Relaxed structures: CaSe

Films of CaSe with (110) faces were cut to different thicknesses. Each has the bulk's composition, and bare surfaces. The in-plane lattice was held at the bulk's, and all atoms relaxed.

The (110) surface of CaSe (Fm-3m), 6.2 Å film, relaxed in r2SCAN (VASP):
6
Lattice="5.9432 0 0 0 4.2025 0 0 0 17.156" pbc="T T F"
Se 0 2.101 6.461
Ca 2.972 2.101 6.626
Ca 0 0 8.578
Se 2.972 0 8.578
Ca 2.972 2.101 10.53
Se 0 2.101 10.695

The (110) surface of CaSe (Fm-3m), 6.2 Å film, relaxed in PBEsol (GPAW):
6
Lattice="5.8756 0 0 0 4.1547 0 0 0 17.156" pbc="T T F"
Se 0 2.077 6.476
Ca 2.938 2.077 6.641
Ca 0 0 8.578
Se 2.938 0 8.578
Ca 2.938 2.077 10.515
Se 0 2.077 10.68

The (110) surface of CaSe (Fm-3m), 6.2 Å film, relaxed in LDA (CP2K):
6
Lattice="5.817 0 0 0 4.1132 0 0 0 17.156" pbc="T T F"
Se 0 2.057 6.501
Ca 2.908 2.057 6.639
Ca 0 0 8.578
Se 2.908 0 8.578
Ca 2.908 2.057 10.517
Se 0 2.057 10.655

The (110) surface of CaSe (Fm-3m), 8.3 Å film, relaxed in r2SCAN (VASP):
8
Lattice="5.9432 0 0 0 4.2025 0 0 0 19.2341" pbc="T T F"
Se 0 2.101 6.421
Ca 2.972 2.101 6.696
Ca 0 0 8.398
Se 2.972 0 8.593
Se 0 2.101 10.641
Ca 2.972 2.101 10.836
Ca 0 0 12.538
Se 2.972 0 12.813

The (110) surface of CaSe (Fm-3m), 8.3 Å film, relaxed in PBEsol (GPAW):
8
Lattice="5.8756 0 0 0 4.1547 0 0 0 19.2341" pbc="T T F"
Se 0 2.077 6.446
Ca 2.938 2.077 6.724
Ca 0 0 8.414
Se 2.938 0 8.611
Se 0 2.077 10.623
Ca 2.938 2.077 10.82
Ca 0 0 12.51
Se 2.938 0 12.788

The (110) surface of CaSe (Fm-3m), 8.3 Å film, relaxed in LDA (CP2K):
8
Lattice="5.817 0 0 0 4.1132 0 0 0 19.2341" pbc="T T F"
Se 0 2.057 6.491
Ca 2.908 2.057 6.728
Ca 0 0 8.441
Se 2.908 0 8.615
Se 0 2.057 10.619
Ca 2.908 2.057 10.793
Ca 0 0 12.506
Se 2.908 0 12.743

The (110) surface of CaSe (Fm-3m), 10.4 Å film, relaxed in r2SCAN (VASP):
10
Lattice="5.9432 0 0 0 4.2025 0 0 0 21.3121" pbc="T T F"
Se 0 2.101 6.425
Ca 2.972 2.101 6.64
Ca 0 0 8.462
Se 2.972 0 8.555
Se 0 2.101 10.656
Ca 2.972 2.101 10.656
Se 2.972 0 12.757
Ca 0 0 12.85
Ca 2.972 2.101 14.672
Se 0 2.101 14.887

The (110) surface of CaSe (Fm-3m), 10.4 Å film, relaxed in PBEsol (GPAW):
10
Lattice="5.8756 0 0 0 4.1547 0 0 0 21.3121" pbc="T T F"
Se 0 2.077 6.463
Ca 2.938 2.077 6.677
Ca 0 0 8.488
Se 2.938 0 8.579
Se 0 2.077 10.656
Ca 2.938 2.077 10.656
Se 2.938 0 12.733
Ca 0 0 12.824
Ca 2.938 2.077 14.635
Se 0 2.077 14.849

The (110) surface of CaSe (Fm-3m), 10.4 Å film, relaxed in LDA (CP2K):
10
Lattice="5.817 0 0 0 4.1132 0 0 0 21.3121" pbc="T T F"
Se 0 2.057 6.515
Ca 2.908 2.057 6.696
Ca 0 0 8.52
Se 2.908 0 8.601
Se 0 2.057 10.656
Ca 2.908 2.057 10.656
Se 2.908 0 12.712
Ca 0 0 12.792
Ca 2.908 2.057 14.616
Se 0 2.057 14.797

The (110) surface of CaSe (Fm-3m), 12.5 Å film, relaxed in r2SCAN (VASP):
12
Lattice="5.9432 0 0 0 4.2025 0 0 0 23.3901" pbc="T T F"
Se 0 2.101 6.403
Ca 2.972 2.101 6.649
Ca 0 0 8.412
Se 2.972 0 8.557
Se 0 2.101 10.623
Ca 2.972 2.101 10.718
Ca 0 0 12.672
Se 2.972 0 12.767
Se 0 2.101 14.833
Ca 2.972 2.101 14.978
Ca 0 0 16.741
Se 2.972 0 16.988

The (110) surface of CaSe (Fm-3m), 12.5 Å film, relaxed in PBEsol (GPAW):
12
Lattice="5.8756 0 0 0 4.1547 0 0 0 23.3901" pbc="T T F"
Se 0 2.077 6.453
Ca 2.938 2.077 6.699
Ca 0 0 8.452
Se 2.938 0 8.596
Se 0 2.077 10.632
Ca 2.938 2.077 10.729
Ca 0 0 12.661
Se 2.938 0 12.758
Se 0 2.077 14.794
Ca 2.938 2.077 14.938
Ca 0 0 16.691
Se 2.938 0 16.937

The (110) surface of CaSe (Fm-3m), 12.5 Å film, relaxed in LDA (CP2K):
12
Lattice="5.817 0 0 0 4.1132 0 0 0 23.3901" pbc="T T F"
Se 0 2.057 6.52
Ca 2.908 2.057 6.727
Ca 0 0 8.499
Se 2.908 0 8.625
Se 0 2.057 10.649
Ca 2.908 2.057 10.733
Ca 0 0 12.657
Se 2.908 0 12.741
Se 0 2.057 14.765
Ca 2.908 2.057 14.891
Ca 0 0 16.663
Se 2.908 0 16.87
